Relaxed structures: AlBP2

In AlBP2, every Al atom was replaced by In or Sb. Each began in the structure of AlBP2, and the atoms and the lattice relaxed within its symmetry.

SbBP2 (P3m1), unstable to distortion according to a learned potential, relaxed in PBEsol (VASP):
{"group": "P3m1", "cell": {"a": 3.298, "c": 7.329}, "sites": [["B", "1b", "1/3", "2/3", 0.9925], ["P", "1a", 0, 0, 0.067], ["P", "1b", "1/3", "2/3", 0.7209], ["Sb", "1a", 0, 0, 0.4695]]}

SbBP2 (P3m1), held on the lattice of AlBP2, relaxed in PBEsol (VASP):
{"group": "P3m1", "cell": {"a": 3.488, "c": 5.993}, "sites": [["B", "1b", "1/3", "2/3", 0.0248], ["P", "1a", 0, 0, 0.0507], ["P", "1b", "1/3", "2/3", 0.708], ["Sb", "1a", 0, 0, 0.4665]]}
